Crystal record: Bi8Te5Se (P2/m)

Bi8Te5Se was derived from Bi4Te3 (R-3m) by replacing 16.7% of the Te by Se in an ordered pattern.

PBE+D3(BJ): plane-wave DFT (VASP), gave the structure
PET-OMAD-S+D3(BJ): machine-learned potential, relaxed for itself

Computing times, on virtual CPUs of a shared server
Method | k-points | One run
PBE+D3(BJ) (VASP) | 6×3×2 | 4.9 min on 2 CPUs
HSE06 (VASP) | 3×2×1 | 3.5 min on 4 CPUs
PET-OMAD-S+D3(BJ) | n/a | under 1 s on 1 CPU
One run is the wall time to compute the 14-atom cell from scratch, at fixed geometry with those k-points, plus any analysis of its bands, orbitals and charges, which differs between methods.

The crystal is monoclinic (P2/m). Its primitive cell in extended XYZ format, in Å:
14
Lattice="-2.2072 3.823 0 6.6123 3.8176 0.0169 -2.2302 -1.2876 -13.7934" pbc="T T T"
Se 0 0 0
Te 2.203 3.82 0.008
Te 4.421 5.101 -3.656
Te 2.189 1.264 -3.54
Te -2.246 1.252 -10.12
Te 2.193 1.266 -10.237
Bi 4.456 2.572 -1.912
Bi -0.055 2.517 -1.834
Bi -0.073 -0.042 -11.865
Bi 2.23 3.836 -11.943
Bi 4.38 2.529 -7.699
Bi 0.003 2.55 -7.764
Bi 0.002 0.001 -6.077
Bi 2.172 3.803 -6.012

At 0 K, PET-OMAD-S+D3(BJ) finds no imaginary vibration in a supercell of 28 atoms.

Property | PBE+D3(BJ) | PET-OMAD-S+D3(BJ)
Formation energy (eV/atom) | −0.188 | −0.186
Volume per atom (Å³) | 33.19 | 31.12
Bulk modulus (GPa) | n/a | 46

It has no band gap in PBE+D3(BJ). The tight-binding model GFN1-xTB disagrees on the bulk modulus, giving 72 GPa.